Relaxed structures: WB2

One point defect at a time was put into WB2: B vacancy (site 2 of 3); C interstitial; O interstitial. The perfect cell has 48 atoms. Its lattice was held, and the atoms relaxed.

A neutral B vacancy (site 2 of 3) in WB2 (P63/mmc), 48-atom cell, relaxed in PBE (VASP):
{"group": "P-6m2", "cell": {"a": 6.038, "c": 14.064}, "sites": [["B", "1b", 0, 0, 0.5], ["B", "1c", "1/3", "2/3", 0], ["B", "1f", "2/3", "1/3", 0.5], ["B", "2h", "1/3", "2/3", 0.2243], ["B", "2i", "2/3", "1/3", 0.2718], ["B", "3j", 0.3232, 0.1616, 0], ["B", "3j", 0.5011, 0.0023, 0], ["B", "3k", 0.0003, 0.5002, 0.5], ["B", "3k", 0.1668, 0.3336, 0.5], ["B", "6n", 0.1666, 0.3332, 0.271], ["B", "6n", 0.3322, 0.1661, 0.2258], ["W", "2h", "1/3", "2/3", 0.3848], ["W", "2i", "2/3", "1/3", 0.1134], ["W", "6n", 0.1641, 0.3282, 0.1125], ["W", "6n", 0.3328, 0.1664, 0.385]]}

A neutral C interstitial in WB2 (P63/mmc), 48-atom cell, relaxed in PBE (VASP):
49
Lattice="6.0378 0 0 -3.0189 5.2289 0 0 0 14.0645" pbc="T T T"
B -0.651 3.11 0.102
B 1.508 0.87 0.285
B 4.503 0.87 0.292
B 3.005 3.465 0.292
C 0.401 3.718 0.856
W 0.099 1.781 1.887
W 3.073 1.774 1.92
W -1.427 4.424 1.887
W 1.785 4.517 1.965
B 3.101 0.043 3.534
B 1.602 0.925 3.547
B -1.433 2.658 3.525
B 1.588 2.664 3.534
B 0.085 3.535 3.537
B 0.11 0.063 3.646
B 4.618 0.929 3.555
B 3.113 3.535 3.555
W 0.054 1.795 5.148
W -1.437 4.378 5.148
W 1.546 4.379 5.15
W 3.07 1.773 5.158
B 1.531 0.884 6.707
B 4.545 0.885 6.716
B 0.025 3.501 6.719
B 3.039 3.494 6.716
B 0.008 1.746 7.357
B 3.027 1.748 7.355
B -1.502 4.363 7.357
B 1.521 4.364 7.359
W 1.492 0.861 8.917
W 4.494 0.857 8.927
W -0.01 3.48 8.908
W 2.989 3.463 8.927
B -0.056 1.705 10.502
B 2.966 1.712 10.528
B 1.452 2.581 10.514
B 4.471 2.581 10.51
B -1.571 4.328 10.502
B 1.446 4.321 10.539
B -0.058 5.195 10.514
B 2.964 5.197 10.51
W 1.453 0.839 12.124
W 4.447 0.792 12.146
W -0.164 3.391 12.068
W 2.91 3.456 12.146
B -0.058 1.579 13.626
B -1.68 4.389 13.626
B 2.974 1.717 13.728
B 1.485 4.343 13.802

A neutral O interstitial in WB2 (P63/mmc), 48-atom cell, relaxed in PBE (VASP):
{"group": "P3m1", "cell": {"a": 6.038, "c": 14.064}, "sites": [["B", "1a", 0, 0, 0.2595], ["B", "1a", 0, 0, 0.7496], ["B", "1b", "1/3", "2/3", 0.2605], ["B", "1b", "1/3", "2/3", 0.4802], ["B", "1b", "1/3", "2/3", 0.9996], ["B", "1c", "2/3", "1/3", 0.525], ["B", "1c", "2/3", "1/3", 0.7504], ["B", "1c", "2/3", "1/3", 0.9761], ["B", "3d", 0.0014, 0.5007, 0.252], ["B", "3d", 0.1583, 0.3166, 0.9725], ["B", "3d", 0.1662, 0.3324, 0.7489], ["B", "3d", 0.1667, 0.3334, 0.5249], ["B", "3d", 0.3338, 0.1669, 0.4794], ["B", "3d", 0.3357, 0.1679, 0.2563], ["B", "3d", 0.3367, 0.1683, 0.0221], ["B", "3d", 0.5006, 0.0011, 0.7475], ["O", "1b", "1/3", "2/3", 0.095], ["W", "1b", "1/3", "2/3", 0.6366], ["W", "1b", "1/3", "2/3", 0.8603], ["W", "1c", "2/3", "1/3", 0.1365], ["W", "1c", "2/3", "1/3", 0.3674], ["W", "3d", 0.1495, 0.2991, 0.1416], ["W", "3d", 0.1668, 0.3337, 0.3688], ["W", "3d", 0.3328, 0.1664, 0.863], ["W", "3d", 0.3331, 0.1666, 0.636]]}
